Relaxed structures: Nb3AsP2

Biaxial strain was applied to Nb3AsP2 in the (001) plane. Positive strain is tensile. Indices refer to the conventional cell of the ordered crystal (Cm). On the tetragonal axes of the simpler crystal in which P and As aren't told apart, (001) is of the type {101}. The atoms and the rest of the lattice relaxed, so that the only stress is the imposed one.

Nb3AsP2 (Cm), relaxed in PBE (GPAW):
{"group": "Cm", "cell": {"a": 12.02, "b": 3.399, "c": 10.115, "beta": 106.28}, "sites": [["As", "2a", 0.3327, 0.5, 0.1165], ["As", "2a", 0.3338, 0.5, 0.78], ["Nb", "2a", 0.0049, 0.5, 0.1725], ["Nb", "2a", 0.0063, 0.5, 0.8393], ["Nb", "2a", 0.2461, 0, 0.9186], ["Nb", "2a", 0.2476, 0, 0.5812], ["Nb", "2a", 0.2479, 0, 0.2595], ["Nb", "2a", 0.4987, 0, 0.5038], ["P", "2a", 0.0803, 0, 0.3653], ["P", "2a", 0.0829, 0, 0.6961], ["P", "2a", 0.0845, 0, 0.0334], ["P", "2a", 0.3318, 0.5, 0.4486]]}

Nb3AsP2 (Cm), +0.75% biaxial strain in the (001) plane, relaxed in PBE (GPAW):
{"group": "Cm", "cell": {"a": 12.11, "b": 3.424, "c": 10.061, "beta": 106.41}, "sites": [["As", "2a", 0.3331, 0.5, 0.1172], ["As", "2a", 0.3342, 0.5, 0.7808], ["Nb", "2a", 0.0045, 0.5, 0.1717], ["Nb", "2a", 0.0059, 0.5, 0.8386], ["Nb", "2a", 0.2461, 0, 0.9189], ["Nb", "2a", 0.2478, 0, 0.5816], ["Nb", "2a", 0.2479, 0, 0.2597], ["Nb", "2a", 0.4983, 0, 0.5031], ["P", "2a", 0.0803, 0, 0.3651], ["P", "2a", 0.0829, 0, 0.6958], ["P", "2a", 0.0844, 0, 0.0331], ["P", "2a", 0.332, 0.5, 0.4491]]}

Nb3AsP2 (Cm), +1.5% biaxial strain in the (001) plane, relaxed in PBE (GPAW):
{"group": "Cm", "cell": {"a": 12.2, "b": 3.45, "c": 10.008, "beta": 106.53}, "sites": [["As", "2a", 0.3334, 0.5, 0.1178], ["As", "2a", 0.3346, 0.5, 0.7816], ["Nb", "2a", 0.0041, 0.5, 0.171], ["Nb", "2a", 0.0056, 0.5, 0.838], ["Nb", "2a", 0.2462, 0, 0.9191], ["Nb", "2a", 0.248, 0, 0.2599], ["Nb", "2a", 0.248, 0, 0.582], ["Nb", "2a", 0.498, 0, 0.5025], ["P", "2a", 0.0803, 0, 0.365], ["P", "2a", 0.0828, 0, 0.6956], ["P", "2a", 0.0844, 0, 0.0329], ["P", "2a", 0.3322, 0.5, 0.4496]]}

Nb3AsP2 (Cm), +2.25% biaxial strain in the (001) plane, relaxed in PBE (GPAW):
{"group": "Cm", "cell": {"a": 12.29, "b": 3.475, "c": 9.958, "beta": 106.65}, "sites": [["As", "2a", 0.3338, 0.5, 0.1183], ["As", "2a", 0.3349, 0.5, 0.7823], ["Nb", "2a", 0.0038, 0.5, 0.1704], ["Nb", "2a", 0.0053, 0.5, 0.8374], ["Nb", "2a", 0.2463, 0, 0.9194], ["Nb", "2a", 0.248, 0, 0.26], ["Nb", "2a", 0.2482, 0, 0.5823], ["Nb", "2a", 0.4976, 0, 0.5019], ["P", "2a", 0.0803, 0, 0.3648], ["P", "2a", 0.0827, 0, 0.6953], ["P", "2a", 0.0843, 0, 0.0326], ["P", "2a", 0.3323, 0.5, 0.45]]}

Nb3AsP2 (Cm), +2.25% biaxial strain in the (001) plane, other dimensions held, relaxed in PBE (GPAW):
{"group": "Cm", "cell": {"a": 12.29, "b": 3.475, "c": 10.133, "beta": 106.63}, "sites": [["As", "2a", 0.3333, 0.5, 0.1176], ["As", "2a", 0.3343, 0.5, 0.7814], ["Nb", "2a", 0.0044, 0.5, 0.1712], ["Nb", "2a", 0.0058, 0.5, 0.838], ["Nb", "2a", 0.246, 0, 0.9191], ["Nb", "2a", 0.2479, 0, 0.5818], ["Nb", "2a", 0.2479, 0, 0.26], ["Nb", "2a", 0.4981, 0, 0.5026], ["P", "2a", 0.0805, 0, 0.365], ["P", "2a", 0.0829, 0, 0.6957], ["P", "2a", 0.0845, 0, 0.033], ["P", "2a", 0.332, 0.5, 0.4495]]}
